Relaxed structures: RbAgSiF6

In RbAgSiF6, every Rb atom was replaced by K or Cs. Each began in the structure of RbAgSiF6, and the atoms and the lattice relaxed within its symmetry.

RbAgSiF6 (P312), relaxed in AM05 (ABINIT):
{"group": "P312", "cell": {"a": 5.798, "c": 5.586}, "sites": [["Ag", "1f", "2/3", "1/3", 0.5], ["F", "6l", 0.2413, 0.0024, 0.6763], ["Rb", "1c", "1/3", "2/3", 0], ["Si", "1b", 0, 0, 0.5]]}

CsAgSiF6 (P312), relaxed in PBEsol (our DFT code):
{"group": "P312", "cell": {"a": 5.789, "c": 5.863}, "sites": [["Ag", "1f", "2/3", "1/3", 0.5], ["Cs", "1c", "1/3", "2/3", 0], ["F", "6l", 0.243, 0.0044, 0.6683], ["Si", "1b", 0, 0, 0.5]]}

CsAgSiF6 (P312), relaxed in AM05 (ABINIT):
{"group": "P312", "cell": {"a": 5.837, "c": 5.989}, "sites": [["Ag", "1f", "2/3", "1/3", 0.5], ["Cs", "1c", "1/3", "2/3", 0], ["F", "6l", 0.2407, 0.0044, 0.6646], ["Si", "1b", 0, 0, 0.5]]}

KAgSiF6 (P312), held on the lattice of RbAgSiF6, relaxed in r2SCAN (our DFT code):
{"group": "P312", "cell": {"a": 5.773, "c": 5.382}, "sites": [["Ag", "1f", "2/3", "1/3", 0.5], ["F", "6l", 0.0011, 0.2416, 0.6825], ["K", "1c", "1/3", "2/3", 0], ["Si", "1b", 0, 0, 0.5]]}

KAgSiF6 (P312), held on the lattice of RbAgSiF6, relaxed in PBEsol (our DFT code):
{"group": "P312", "cell": {"a": 5.753, "c": 5.448}, "sites": [["Ag", "1f", "2/3", "1/3", 0.5], ["F", "6l", 0.0006, 0.2432, 0.6814], ["K", "1c", "1/3", "2/3", 0], ["Si", "1b", 0, 0, 0.5]]}
